Relaxed structures: TiReSe4

In TiReSe4, every Re atom was replaced by Zr, Mo, Hf or Ta. Each began in the structure of TiReSe4, and the atoms and the lattice relaxed within its symmetry.

TiZrSe4 (P-6m2), relaxed in PBE+D3(BJ) (VASP):
{"group": "P-6m2", "cell": {"a": 3.564, "c": 12.426}, "sites": [["Se", "2h", "1/3", "2/3", 0.3729], ["Se", "2i", "2/3", "1/3", 0.138], ["Ti", "1f", "2/3", "1/3", 0.5], ["Zr", "1c", "1/3", "2/3", 0]]}

TiHfSe4 (P-6m2), held on the lattice of TiReSe4, relaxed in PBE+D3(BJ) (VASP):
{"group": "P-6m2", "cell": {"a": 3.394, "c": 12.169}, "sites": [["Hf", "1c", "1/3", "2/3", 0], ["Se", "2h", "1/3", "2/3", 0.3677], ["Se", "2i", "2/3", "1/3", 0.1426], ["Ti", "1f", "2/3", "1/3", 0.5]]}
